KLa2RuO6 (C2/m)

KLa2RuO6 was derived from LiLa2RuO6 (C2/m) by replacing Li by K.

Our DFT code relaxed the cell in HSE06, with our DFT code's soft PAW datasets, plane waves to 420 eV, Gaussian smearing of 0.02 eV. A copy was also relaxed with r2SCAN (our DFT code).

Computing times, on virtual CPUs of a shared AMD EPYC server
Method | k-points | One run
HSE06 (our DFT code) | 6×6×6 | 58 s on 8 CPUs
r2SCAN (our DFT code) | 6×6×6 | 2.2 min on 1 CPU
LAK (VASP) | 6×6×6 | not given
TASK (VASP) | 6×6×6 | not given
HSEsol (our DFT code) | 3×3×3 | 63 s on 1 CPU
One run is the wall time to compute the 10-atom cell from scratch, at fixed geometry with those k-points, plus any analysis of its bands, orbitals and charges, which differs between methods. Semilocal runs correct the energies, forces and stresses of HSEsol (our DFT code) for a coarse k-mesh, and a single run's time leaves them out.

A machine-learned potential finds that this structure, once disturbed, distorts and gains at least 11 meV per atom. Bulk KLa2RuO6 was computed with parallel spins. At its relaxed geometry under PBEsol, the lower of two antiparallel starts ends about 25 meV per magnetic atom lower, so the moment, gap and stability given are not the ground state's.

Band gap (eV): HSE06 gives 2.56, r2SCAN gives 1.29
Formation energy (eV/atom): HSE06 gives −2.347, r2SCAN gives −2.511
Spin moment per atom (μB): HSE06 gives 0.30, r2SCAN gives 0.30
Volume per atom (Å³): HSE06 gives 15.13, r2SCAN gives 15.04

LDA in the program VASP disagrees on the band gap, giving 0.25 eV. PBEsol in our DFT code disagrees on the band gap, giving 0.46 eV. PBEsol+DMFT in the program w2dynamics has no result, as its self-consistent loop didn't settle.

At 0 K, HSE06 finds no imaginary vibration at the zone centre, though PBEsol in our DFT code finds it unstable against strain.

The crystal is monoclinic (C2/m). Its primitive cell in JSON:
{"lattice_angstrom": [[5.0903, -2.889, 0.2938], [5.0903, 2.889, 0.2938], [-3.1311, 0.0, 4.9636]], "species": ["K", "O", "O", "O", "O", "O", "O", "Ru", "La", "La"], "fractional": [[0.0, 0.0, 0.0], [0.3166, 0.3166, 0.1617], [0.6834, 0.6834, 0.8383], [0.8219, 0.3596, 0.3809], [0.1781, 0.6404, 0.6191], [0.6404, 0.1781, 0.6191], [0.3596, 0.8219, 0.3809], [0.5, 0.5, 0.5], [0.2448, 0.2448, 0.7128], [0.7552, 0.7552, 0.2872]]}